Crystal record: CsKTe3 (Cmc21)

The starting structure is that of Cs2Se3 (Cmc2_1), with Se replaced by Te and half of the Cs replaced by K in one ordered arrangement.

Method
PBE: plane-wave DFT (VASP), gave the structure
HSE06@PBE: hybrid DFT (GPAW), at the PBE geometry
PET-OMat-S: machine-learned potential, relaxed for itself

Computing times, on virtual CPUs of a shared server
Method | k-points | One run
PBE (VASP) | 4×4×3 | not given
HSE06@PBE (GPAW) | 2×2×2 | 51 s on 4 CPUs
PET-OMat-S | n/a | under 1 s on 1 CPU
One run is the wall time to compute the 10-atom cell from scratch, at fixed geometry with those k-points, plus any analysis of its bands, orbitals and charges, which differs between methods.

Spin-orbit coupling is left out of the properties listed below, though the crystal holds Te. In PBE, the valence edge lies off the points of symmetry and was only roughly located, which at times puts the hole mass 10% or more off.

Structure
Orthorhombic, Cmc21 (No. 36), with a = 8.438 Å, b = 12.337 Å, c = 8.364 Å
K 4a (0, 0.4031, 0.325)
Te 8b (0.266, 0.1598, 0.175), 4a (0, 0.2217, 0.984)
Cs 4a (0, 0.0888, 0.542)

Stability
At 0 K, PBE finds no imaginary vibration at the zone centre.

Properties
Band gap (eV): PBE gives 0.44, HSE06@PBE gives 0.80
Formation energy (eV/atom): PBE gives −0.722, PET-OMat-S gives −0.734
Volume per atom (Å³): PBE gives 43.53, PET-OMat-S gives 44.06
Bulk modulus (GPa): PBE gives 11, PET-OMat-S gives 12
Harmonic-mean electron mass (m_e): PBE gives 0.630
Harmonic-mean hole mass (m_e): PBE gives 0.98
Shear modulus (GPa): PBE gives 6, PET-OMat-S gives 5
Debye temperature from elasticity (K): PBE gives 113, PET-OMat-S gives 107
Highest TO phonon at Γ (cm⁻¹): PBE gives 147, PET-OMat-S gives 156

In PBE the gap is indirect; the valence edge is mainly Te p; the conduction edge is mainly Te p.